Relaxed structures: NiCO3

The amount of N in NiCO3 was varied, by putting it in place of one O atom in cells of 20 and 10 atoms. In each cell the atoms and the lattice relaxed.

N substituting for O in NiCO3 (R-3c), 8.33% N, spin-polarized, not the ground state, relaxed in PBE (VASP):
20
Lattice="-2.3121 3.9847 -0.0309 2.3121 3.9847 -0.0309 2.3121 1.4047 -9.8738" pbc="T T T"
O 1.313 2.674 -8.666
O 1.665 5.559 -8.685
C 2.326 6.675 -8.698
O 1.687 7.802 -8.704
Ni 2.324 4.025 -7.446
O 0.661 4.239 -6.197
C 0.012 5.361 -6.206
O 3.339 5.361 -6.206
O 0.661 6.483 -6.215
Ni 0.012 2.712 -4.935
O 1.687 2.919 -3.708
C 2.326 4.047 -3.714
O -1 4.062 -3.714
O 1.665 5.162 -3.727
Ni 0.012 5.373 -2.428
O 0.618 1.535 -1.271
C -0.066 2.666 -1.254
N 0.937 6.651 -1.284
O 0.618 3.797 -1.236
Ni 0.012 7.929 -0.141

N substituting for O in NiCO3 (R-3c), 16.7% N, spin-polarized, not the ground state, relaxed in PBE (VASP):
10
Lattice="2.305 -3.9557 0.06 -2.305 -3.9557 0.06 0 2.7116 -4.9504" pbc="T T T"
O -0.624 -1.064 -3.662
C 0.028 0.056 -3.683
O -0.978 -3.9 -3.623
O 1.681 -2.78 -3.643
Ni 0.024 -2.577 -2.354
O -1.674 -2.43 -1.219
N 0.943 -1.3 -1.208
C -0.053 -5.256 -1.148
O 0.631 -4.126 -1.136
Ni 0.024 -0.023 -0.061
